Relaxed structures: Ba2MgCu2

The amount of Mn in Ba2MgCu2 was varied, by putting it in place of one Cu atom in cells of 20 and 10 atoms. In each cell the atoms and the lattice relaxed.

Ba2MgCu2 (P4/mbm), relaxed in r2SCAN:
{"group": "P4/mbm", "cell": {"a": 8.229, "c": 4.509}, "sites": [["Ba", "4g", 0.1829, 0.6829, 0], ["Cu", "4h", 0.1059, 0.3941, 0.5], ["Mg", "2b", 0, 0, 0.5]]}

Ba2MgCu2 (P4/mbm), relaxed in PBEsol:
{"group": "P4/mbm", "cell": {"a": 7.991, "c": 4.463}, "sites": [["Ba", "4g", 0.1798, 0.6798, 0], ["Cu", "4h", 0.11, 0.39, 0.5], ["Mg", "2b", 0, 0, 0.5]]}

Ba2MgCu2 (P4/mbm), relaxed in HSE06:
{"group": "P4/mbm", "cell": {"a": 8.394, "c": 4.506}, "sites": [["Ba", "4g", 0.1814, 0.6814, 0], ["Cu", "4h", 0.108, 0.392, 0.5], ["Mg", "2b", 0, 0, 0.5]]}

Mn substituting for Cu in Ba2MgCu2 (P4/mbm), 12.5% Mn, spin-polarized, relaxed in r2SCAN:
{"group": "Imm2", "cell": {"a": 8.953, "b": 11.802, "c": 11.916}, "sites": [["Ba", "4c", 0.2428, 0.5, 0.8279], ["Ba", "4c", 0.2464, 0.5, 0.1909], ["Ba", "8e", 0.2407, 0.3129, 0.4882], ["Cu", "2a", 0, 0, 0.8956], ["Cu", "2b", 0, 0.5, 0.3993], ["Cu", "2b", 0, 0.5, 0.6067], ["Cu", "4d", 0, 0.1033, 0.5243], ["Cu", "4d", 0, 0.395, 0.0201], ["Mg", "4d", 0, 0.2428, 0.2242], ["Mg", "4d", 0, 0.249, 0.7321], ["Mn", "2a", 0, 0, 0.1068]]}

Mn substituting for Cu in Ba2MgCu2 (P4/mbm), 12.5% Mn, spin-polarized, relaxed in PBEsol:
{"group": "Imm2", "cell": {"a": 9.041, "b": 11.319, "c": 11.276}, "sites": [["Ba", "4c", 0.246, 0, 0.6759], ["Ba", "4c", 0.248, 0, 0.3194], ["Ba", "8e", 0.2424, 0.1807, 0.0022], ["Cu", "2a", 0, 0, 0.1112], ["Cu", "2a", 0, 0, 0.8896], ["Cu", "2b", 0, 0.5, 0.6119], ["Cu", "4d", 0, 0.1111, 0.4968], ["Cu", "4d", 0, 0.3916, 0.9951], ["Mg", "4d", 0, 0.2526, 0.7481], ["Mg", "4d", 0, 0.2546, 0.258], ["Mn", "2b", 0, 0.5, 0.3918]]}

Mn substituting for Cu in Ba2MgCu2 (P4/mbm), 12.5% Mn, spin-polarized, relaxed in HSE06:
{"group": "Imm2", "cell": {"a": 9.042, "b": 11.975, "c": 12.083}, "sites": [["Ba", "4c", 0.24, 0, 0.1719], ["Ba", "4c", 0.2475, 0, 0.812], ["Ba", "8e", 0.2414, 0.1862, 0.5101], ["Cu", "2a", 0, 0, 0.3933], ["Cu", "2a", 0, 0, 0.6052], ["Cu", "2b", 0, 0.5, 0.106], ["Cu", "4d", 0, 0.1073, 0.9815], ["Cu", "4d", 0, 0.3951, 0.4821], ["Mg", "4d", 0, 0.2523, 0.2655], ["Mg", "4d", 0, 0.2564, 0.7706], ["Mn", "2b", 0, 0.5, 0.8882]]}

Mn substituting for Cu in Ba2MgCu2 (P4/mbm), 25% Mn, spin-polarized, relaxed in r2SCAN:
10
Lattice="0 0 4.3747 8.5717 0.1101 0 0.1101 8.5717 0" pbc="T T T"
Ba 2.832 1.842 0
Ba 6.929 2.698 0
Ba 1.483 5.713 0
Ba 6.183 7.173 0
Mg 0.327 0.205 2.187
Cu 5.144 0.913 2.187
Cu 0.668 3.162 2.187
Mg 4.546 4.668 2.187
Cu 7.503 5.009 2.187
Mn 3.454 7.684 2.187

Mn substituting for Cu in Ba2MgCu2 (P4/mbm), 25% Mn, spin-polarized, relaxed in PBEsol:
10
Lattice="0 0 4.4561 8.1131 0.01 0 0.01 8.1131 0" pbc="T T T"
Ba 2.634 1.586 0
Ba 6.601 2.55 0
Ba 1.38 5.431 0
Ba 5.647 6.695 0
Mg 0.157 0.088 2.228
Cu 4.936 0.884 2.228
Cu 0.751 3.057 2.228
Mg 4.15 4.218 2.228
Cu 7.119 4.813 2.228
Mn 3.179 7.23 2.228

Mn substituting for Cu in Ba2MgCu2 (P4/mbm), 25% Mn, spin-polarized, relaxed in HSE06:
10
Lattice="0 0 4.3765 8.7544 0.1342 0 0.1342 8.7544 0" pbc="T T T"
Ba 2.913 1.909 0
Ba 7.094 2.784 0
Ba 1.495 5.805 0
Ba 6.353 7.357 0
Mg 0.349 0.196 2.188
Cu 5.256 0.946 2.188
Cu 0.714 3.226 2.188
Mg 4.64 4.793 2.188
Cu 7.67 5.158 2.188
Mn 3.514 7.825 2.188
